Relaxed structures: Ge11C

In Ge11C, one Ge atom in 22 (site 6 of 6) was replaced by Al or Ga. All runs used one cell of 24 atoms, in which the atoms and the lattice relaxed.

Al substituting for Ge (site 6 of 6) in Ge11C (C2), 1 in 22, relaxed in r2SCAN (VASP):
24
Lattice="-0.0146 8.0734 -0.0224 8.1664 -0.0141 -0.2153 -3.895 -4.011 -6.8856" pbc="T T T"
Ge 0.198 0.737 -6.987
Ge 2.371 3.24 -7.006
Ge -3.851 -3.32 -6.873
Ge -1.692 -0.797 -6.901
Ge 4.945 0.059 -5.389
Ge 3.445 -1.877 -5.306
Ge -0.613 2.24 -5.203
Ge 0.907 4.148 -5.225
Ge 3.433 2.008 -5.074
Ge -0.643 -1.995 -4.935
Ge 5.811 4.619 -3.701
Ge 1.679 0.627 -3.602
C 4.179 3.279 -3.636
C 0.029 -0.672 -3.513
Ge -1.53 0.674 -3.469
Ge 2.626 4.663 -3.455
Ge 4.883 1.973 -2.191
Al 0.741 6.141 -2.115
Ge 3.356 0.016 -1.879
Ge 4.875 6.181 -1.935
Ge 0.797 2.167 -1.796
Ge -0.683 4.125 -1.724
Ge 5.957 3.175 -0.242
Ge 1.875 7.201 -0.11

Al substituting for Ge (site 6 of 6) in Ge11C (C2), 1 in 22, relaxed in PBEsol (GPAW):
24
Lattice="-0.0199 8.0638 -0.0268 8.1511 -0.0192 -0.1657 -3.9231 -3.9995 -6.7381" pbc="T T T"
Ge 2.002 -0.841 -6.85
Ge 0.179 0.82 -6.808
Ge -3.871 -3.24 -6.717
Ge -2.055 3.207 -6.749
Ge 4.935 0.069 -5.26
Ge 0.935 4.179 -5.07
Ge 3.406 -1.857 -5.004
Ge 3.431 2.028 -5.004
Ge -0.637 -1.977 -4.889
Ge -0.624 2.28 -4.944
Ge 1.662 0.545 -3.651
Ge 5.787 4.524 -3.716
C 4.149 3.243 -3.525
C -0.004 -0.686 -3.444
Ge -1.567 0.623 -3.3
Ge 2.598 4.573 -3.182
Ge 4.82 1.972 -2.058
Al 0.638 6.175 -1.985
Ge 4.868 6.184 -1.998
Ge 0.792 2.169 -1.882
Ge 3.304 0.002 -1.829
Ge -0.735 4.104 -1.691
Ge 6.253 7.263 -0.172
Ge 2.223 3.224 -0.108

Ga substituting for Ge (site 6 of 6) in Ge11C (C2), 1 in 22, relaxed in r2SCAN (VASP):
24
Lattice="-0.0237 8.0847 -0.0246 8.1809 -0.023 -0.215 -3.8967 -4.0109 -6.8643" pbc="T T T"
Ge 0.204 0.735 -6.971
Ge 2.371 3.245 -6.993
Ge -3.862 -3.302 -6.854
Ge -1.682 -0.797 -6.878
Ge 4.954 0.051 -5.383
Ge 3.447 -1.88 -5.269
Ge -0.612 2.251 -5.201
Ge 0.922 4.157 -5.193
Ge 3.443 2.004 -5.072
Ge -0.629 -2 -4.921
Ge 5.818 4.613 -3.711
Ge 1.686 0.619 -3.605
C 4.208 3.261 -3.637
C 0.025 -0.658 -3.512
Ge -1.535 0.687 -3.47
Ge 2.649 4.639 -3.406
Ge 4.903 1.964 -2.191
Ga 0.604 6.178 -2
Ge 3.373 0.013 -1.898
Ge 4.866 6.175 -1.947
Ge 0.823 2.175 -1.799
Ge -0.699 4.099 -1.747
Ge 5.965 3.172 -0.237
Ge 1.883 7.25 -0.121

Ga substituting for Ge (site 6 of 6) in Ge11C (C2), 1 in 22, relaxed in PBEsol (GPAW):
24
Lattice="-0.0443 8.0812 -0.028 8.1574 -0.0437 -0.1673 -3.9119 -3.996 -6.7316" pbc="T T T"
Ge 2.02 -0.863 -6.844
Ge 0.208 0.811 -6.805
Ge -2.052 3.252 -6.767
Ge -3.855 -3.213 -6.702
Ge 4.924 0.054 -5.277
Ge 3.406 -1.88 -4.974
Ge 3.425 2.019 -5.014
Ge -0.621 2.293 -4.976
Ge 0.946 4.199 -5.033
Ge -0.62 -1.98 -4.885
Ge 1.663 0.533 -3.654
Ge 5.778 4.516 -3.729
C -0.023 -0.66 -3.457
C 4.172 3.209 -3.536
Ge -1.575 0.655 -3.333
Ge 2.627 4.528 -3.113
Ge 4.842 1.946 -2.069
Ge 4.845 6.171 -2.011
Ge 3.319 -0.016 -1.859
Ge 0.819 2.176 -1.887
Ga 0.451 6.234 -1.866
Ge -0.751 4.073 -1.722
Ge 6.228 7.276 -0.171
Ge 2.226 3.231 -0.102
